Orthorhombic WZrTi2N4 from first principles

WZrTi2N4 was modelled from HfZrTi2N4 (Pm; itself made from ZrN by substitution) by replacing Hf by W.

Structure relaxed by r2SCAN in our DFT code. Relaxed separately: PBEsol (our DFT code).

Computing times, on virtual CPUs of a shared AMD EPYC server
Method | k-points | One run
r2SCAN (our DFT code) | 7×13×7 | 58 s on 1 CPU
PBEsol (our DFT code) | 7×13×7 | 43 s on 1 CPU
mBEEF (VASP) | 7×13×7 | not given
SCAN (GPAW) | 7×13×7 | not given
HSE06 (our DFT code) | 6×11×6 | 80 s on 4 CPUs
HSE12+SOC (our DFT code) | 6×11×6 | 5.5 min on 12 CPUs
PBEsol+DMFT (w2dynamics) | 12×8×6 | not given
One run is the wall time to compute the 8-atom cell from scratch, at fixed geometry with those k-points, plus any analysis of its bands, orbitals and charges, which differs between methods. DMFT's k-points and times are for primitive cells, which can have fewer atoms, and one run covers its bands and all the iterations of its loop.

The resistivity is only the part that phonons cause in a perfect, ordered crystal, by the Boltzmann equation with harmonic phonons and no thermal expansion. In tests, half of 74 compounds measured 1.1 to 2 times r2SCAN's value, or 1.2 to 2.1 times PBEsol's, in part from their defects. A quarter measured more, carbides often several times as much, and a few about a third less than was computed. Spin-orbit coupling is left out, and can matter with W: in tests with Ta, W, Re, Ir and Pt, leaving it out put the resistivity 4 to 36% low. The mean over directions is the inverse of the mean conductivity, and is near a polycrystal's value.

data_WZrTi2N4
_symmetry_space_group_name_H-M 'Pmm2'
_symmetry_Int_Tables_number 25
_cell_length_a 2.962
_cell_length_b 5.368
_cell_length_c 5.149
_cell_angle_alpha 90
_cell_angle_beta 90
_cell_angle_gamma 90
loop_
_atom_site_label
_atom_site_fract_x
_atom_site_fract_y
_atom_site_fract_z
N1 0 0.2416 0.989
N2 0.5 0.2469 0.5116
Ti1 0.5 0 0.8332
Ti2 0 0 0.3332
Zr1 0.5 0.5 0.1661
W1 0 0.5 0.6662

At 0 K, r2SCAN finds no imaginary vibration in a supercell of 128 atoms, though the machine-learned potential SevenNet-l3i5 finds it unstable, with imaginary vibration in a supercell of 64 atoms (down to 64i cm⁻¹).

Property | Method and value
Formation energy (eV/atom) | r2SCAN gives −1.438, PBEsol gives −1.460
Volume per atom (Å³) | r2SCAN gives 10.23, PBEsol gives 10.04
Resistivity from phonons at 300 K (mean over directions), in μΩ cm | r2SCAN gives 50.8, PBEsol gives 32.1
Bulk modulus (GPa) | PBEsol gives 307

It has no band gap in r2SCAN, and the states at the Fermi level are mainly Ti d. It has none in HSE06 or HSE12+SOC either. The machine-learned potential SevenNet-l3i5 disagrees on the bulk modulus, giving 227 GPa. Dynamical mean-field theory (PBEsol+DMFT in w2dynamics; U = 4.6 eV and J = 0.57 eV on Ti d; a static U of 6 eV on N p) describes the paramagnet at 600 K. Such results depend on U and J, and some true Mott insulators stay metals. The paramagnet is a Fermi liquid. It has a mass enhancement of 1.2 and no large unscreened d moment.